Relaxed structures: Ga2AlN3

In Ga2AlN3, one Ga atom in 10 was replaced by Si, Ti or Hg. All runs used one cell of 30 atoms, in which the atoms and the lattice relaxed.

Si substituting for Ga in Ga2AlN3 (Imm2), 1 in 10, relaxed in r2SCAN:
30
Lattice="-4.715 -2.2206 -4.7174 -4.715 2.2209 4.7173 -0.0002 4.4389 -6.2886" pbc="T T T"
N -4.712 1.166 -9.459
Al -4.697 2.2 -7.875
N -3.18 3.299 -7.891
N -6.236 3.282 -7.84
N -4.578 1.074 -6.294
Ga -7.865 2.227 -4.705
Al -4.698 2.209 -4.719
Ga -1.576 2.222 -4.723
N -6.244 3.292 -4.742
N -3.181 3.303 -4.721
Ga -3.15 0.019 -3.161
Ga -6.291 4.426 -3.16
Ga -6.272 0.002 -3.116
N -1.531 1.09 -3.148
N -4.718 1.173 -3.143
Ga -3.151 4.433 -3.135
N -4.727 5.592 -3.13
N -7.901 1.168 -3.007
Si -7.868 2.218 -1.573
Al -4.73 2.207 -1.565
Ga -1.567 2.213 -1.568
N -6.381 3.202 -1.577
N -3.191 3.298 -1.547
N -7.902 1.174 -0.133
Ga -6.265 0.018 -0.011
Ga -3.15 0.001 -0.008
Al -0.011 0.013 -0.016
N -1.544 1.102 0.016
N -4.703 1.189 0.018
Al -4.719 2.223 1.6

Si substituting for Ga in Ga2AlN3 (Imm2), 1 in 10, relaxed in PBEsol:
30
Lattice="-4.7175 -2.2216 -4.721 -4.7177 2.2221 4.721 -0.0002 4.4408 -6.2933" pbc="T T T"
N -4.716 1.163 -9.465
Al -4.701 2.201 -7.88
N -3.179 3.303 -7.897
N -6.242 3.285 -7.846
N -4.583 1.073 -6.299
Ga -7.87 2.228 -4.708
Al -4.701 2.21 -4.724
Ga -1.578 2.222 -4.726
N -6.251 3.296 -4.746
N -3.18 3.307 -4.724
Ga -3.152 0.019 -3.164
N -1.534 1.091 -3.151
Ga -6.295 4.428 -3.162
Ga -6.276 0.001 -3.117
N -4.721 1.171 -3.146
Ga -3.153 4.435 -3.137
N -4.73 5.591 -3.131
N -7.902 1.168 -3.011
Si -7.871 2.22 -1.574
Al -4.732 2.209 -1.567
Ga -1.567 2.214 -1.569
N -6.384 3.209 -1.578
N -3.188 3.301 -1.548
N -7.903 1.174 -0.13
Ga -6.269 0.019 -0.011
Ga -3.152 0.001 -0.009
Al -0.01 0.013 -0.015
N -1.547 1.104 0.017
N -4.705 1.187 0.018
Al -4.721 2.224 1.601

Ti substituting for Ga in Ga2AlN3 (Imm2), 1 in 10, spin-polarized, relaxed in r2SCAN:
30
Lattice="-4.7366 -2.2432 -4.7321 -4.7361 2.2432 4.7316 -0.0003 4.4857 -6.3088" pbc="T T T"
N -4.737 1.175 -9.452
Al -4.746 2.253 -7.889
N -6.283 3.342 -7.896
N -3.198 3.341 -7.884
N -4.765 1.221 -6.307
Ga -6.304 4.467 -6.304
Ga -7.904 2.241 -4.737
Al -4.746 2.251 -4.722
Ga -1.567 2.257 -4.714
N -6.285 3.337 -4.717
N -3.198 3.34 -4.729
Ga -6.3 -0.01 -3.17
N -7.936 1.053 -3.182
N -1.545 1.09 -3.153
N -4.736 1.178 -3.153
Ga -6.303 4.506 -3.162
Ga -3.165 4.491 -3.157
N -4.734 5.668 -3.16
Ga -3.169 -0.001 -3.149
Ti -7.882 2.246 -1.578
Al -4.724 2.245 -1.577
Ga -1.569 2.248 -1.577
N -3.187 3.338 -1.581
N -6.244 3.375 -1.574
Al -4.743 6.708 -1.57
Ga -3.167 0.002 0.001
N -7.934 1.053 0.024
N -1.536 1.083 -0.009
N -4.744 1.168 -0.01
Al -4.747 2.227 1.563

Ti substituting for Ga in Ga2AlN3 (Imm2), 1 in 10, spin-polarized, relaxed in PBEsol:
30
Lattice="-4.7412 -2.2354 -4.7402 -4.7408 2.2353 4.7398 -0.0002 4.468 -6.3188" pbc="T T T"
N -4.743 1.168 -9.477
Al -4.746 2.237 -7.906
N -6.29 3.327 -7.904
N -3.198 3.325 -7.894
N -4.751 1.178 -6.319
Ga -6.303 4.461 -6.321
Ga -3.169 4.468 -6.313
Ga -7.908 2.24 -4.754
Al -4.746 2.236 -4.73
Ga -1.575 2.244 -4.728
N -6.288 3.329 -4.737
N -3.198 3.325 -4.738
Ga -6.305 -0.005 -3.166
N -7.94 1.085 -3.172
N -1.546 1.089 -3.16
N -4.741 1.17 -3.158
Ga -6.313 4.482 -3.168
Ga -3.169 4.47 -3.163
N -4.74 5.64 -3.162
Ga -3.169 0.007 -3.148
Ti -7.902 2.235 -1.579
Al -4.728 2.228 -1.578
Ga -1.58 2.23 -1.577
N -6.27 3.332 -1.577
N -3.191 3.326 -1.584
Al -4.75 6.689 -1.578
N -7.94 1.083 0.01
N -1.546 1.085 0
N -4.741 1.165 -0.002
Al -4.748 2.223 1.574

Hg substituting for Ga in Ga2AlN3 (Imm2), 1 in 10, spin-polarized, relaxed in r2SCAN:
30
Lattice="-4.7606 -2.2611 -4.7577 -4.7604 2.2645 4.7558 -0.0029 4.5067 -6.3335" pbc="T T T"
N -4.757 1.181 -9.472
Al -4.782 2.281 -7.923
N -6.33 3.372 -7.947
N -3.216 3.356 -7.885
N -4.961 1.327 -6.322
Ga -6.327 4.465 -6.327
Ga -3.185 4.511 -6.322
Ga -7.942 2.267 -4.782
Al -4.779 2.273 -4.723
Ga -1.572 2.28 -4.718
N -6.32 3.364 -4.704
N -3.214 3.355 -4.744
N -7.964 0.945 -3.376
Ga -6.318 -0.025 -3.211
N -1.552 1.091 -3.167
N -4.756 1.175 -3.167
Ga -3.184 4.526 -3.179
Ga -6.334 4.556 -3.168
N -4.746 5.716 -3.186
Ga -3.18 0 -3.137
Al -4.742 2.247 -1.585
Hg -7.952 2.267 -1.606
Ga -1.595 2.253 -1.584
N -3.211 3.364 -1.611
N -6.116 3.511 -1.565
Al -4.776 6.726 -1.572
N -1.533 1.07 -0.024
N -4.78 1.155 -0.022
N -7.963 0.951 0.198
Al -4.778 2.231 1.55

Hg substituting for Ga in Ga2AlN3 (Imm2), 1 in 10, spin-polarized, relaxed in PBEsol:
30
Lattice="-4.7536 -2.2615 -4.7626 -4.7539 2.2624 4.7625 -0.0005 4.5098 -6.3434" pbc="T T T"
N -4.749 1.178 -9.487
N -6.32 3.375 -7.957
Al -4.768 2.28 -7.937
N -3.205 3.362 -7.893
N -4.949 1.323 -6.333
Ga -6.321 4.47 -6.335
Ga -3.177 4.514 -6.33
Ga -7.928 2.266 -4.787
N -3.205 3.358 -4.751
Al -4.767 2.271 -4.728
Ga -1.569 2.28 -4.724
N -6.309 3.365 -4.713
N -7.951 0.959 -3.376
Ga -6.312 -0.022 -3.213
N -1.552 1.094 -3.171
N -4.749 1.171 -3.17
Ga -3.177 4.527 -3.185
Ga -6.323 4.555 -3.173
N -4.736 5.715 -3.191
Ga -3.174 -0.006 -3.143
Al -4.738 2.241 -1.586
Ga -1.59 2.249 -1.586
Hg -7.939 2.255 -1.598
N -3.205 3.368 -1.616
N -6.12 3.509 -1.568
Al -4.761 6.731 -1.575
N -1.534 1.073 -0.023
N -4.772 1.152 -0.019
N -7.95 0.963 0.19
Al -4.768 2.233 1.553
